Relaxed structures: WMn2Si

In WMn2Si, every W atom was replaced by Ti, Cr or Mo. Each began in the structure of WMn2Si, and the atoms and the lattice relaxed within its symmetry.

WMn2Si (Fm-3m), relaxed in LDA (VASP):
{"group": "Fm-3m", "cell": {"a": 5.698}, "sites": [["Mn", "8c", 0.25, 0.25, 0.25], ["Si", "4b", 0, 0, 0.5], ["W", "4a", 0, 0, 0]]}

WMn2Si (Fm-3m), relaxed in mBEEF (VASP):
{"group": "Fm-3m", "cell": {"a": 5.698}, "sites": [["Mn", "8c", 0.25, 0.25, 0.25], ["Si", "4b", 0, 0, 0.5], ["W", "4a", 0, 0, 0]]}

TiMn2Si (Fm-3m), spin-polarized, relaxed in r2SCAN (VASP) (doubtful):
{"group": "Fm-3m", "cell": {"a": 5.754}, "sites": [["Mn", "8c", 0.25, 0.25, 0.25], ["Si", "4b", 0, 0, 0.5], ["Ti", "4a", 0, 0, 0]]}

TiMn2Si (Fm-3m), spin-polarized, relaxed in PBEsol (Quantum ESPRESSO):
{"group": "Fm-3m", "cell": {"a": 5.713}, "sites": [["Mn", "8c", 0.25, 0.25, 0.25], ["Si", "4b", 0, 0, 0.5], ["Ti", "4a", 0, 0, 0]]}

TiMn2Si (Fm-3m), spin-polarized, relaxed in mBEEF (VASP) (doubtful):
{"group": "Fm-3m", "cell": {"a": 5.723}, "sites": [["Mn", "8c", 0.25, 0.25, 0.25], ["Si", "4b", 0, 0, 0.5], ["Ti", "4a", 0, 0, 0]]}

CrMn2Si (Fm-3m), relaxed in mBEEF (VASP):
{"group": "Fm-3m", "cell": {"a": 5.529}, "sites": [["Cr", "4a", 0, 0, 0], ["Mn", "8c", 0.25, 0.25, 0.25], ["Si", "4b", 0, 0, 0.5]]}

MoMn2Si (Fm-3m), relaxed in r2SCAN (VASP):
{"group": "Fm-3m", "cell": {"a": 5.746}, "sites": [["Mn", "8c", 0.25, 0.25, 0.25], ["Mo", "4a", 0, 0, 0], ["Si", "4b", 0, 0, 0.5]]}

MoMn2Si (Fm-3m), relaxed in LDA (VASP):
{"group": "Fm-3m", "cell": {"a": 5.689}, "sites": [["Mn", "8c", 0.25, 0.25, 0.25], ["Mo", "4a", 0, 0, 0], ["Si", "4b", 0, 0, 0.5]]}

MoMn2Si (Fm-3m), relaxed in mBEEF (VASP):
{"group": "Fm-3m", "cell": {"a": 5.697}, "sites": [["Mn", "8c", 0.25, 0.25, 0.25], ["Mo", "4a", 0, 0, 0], ["Si", "4b", 0, 0, 0.5]]}

CrMn2Si (Fm-3m), held on the lattice of WMn2Si, spin-polarized, relaxed in r2SCAN (VASP) (doubtful):
{"group": "Fm-3m", "cell": {"a": 5.755}, "sites": [["Cr", "4a", 0, 0, 0], ["Mn", "8c", 0.25, 0.25, 0.25], ["Si", "4b", 0, 0, 0.5]]}

CrMn2Si (Fm-3m), held on the lattice of WMn2Si, spin-polarized, relaxed in PBEsol (Quantum ESPRESSO):
{"group": "Fm-3m", "cell": {"a": 5.733}, "sites": [["Cr", "4a", 0, 0, 0], ["Mn", "8c", 0.25, 0.25, 0.25], ["Si", "4b", 0, 0, 0.5]]}

CrMn2Si (Fm-3m), held on the lattice of WMn2Si, spin-polarized, relaxed in mBEEF (VASP) (doubtful):
{"group": "Fm-3m", "cell": {"a": 5.698}, "sites": [["Cr", "4a", 0, 0, 0], ["Mn", "8c", 0.25, 0.25, 0.25], ["Si", "4b", 0, 0, 0.5]]}
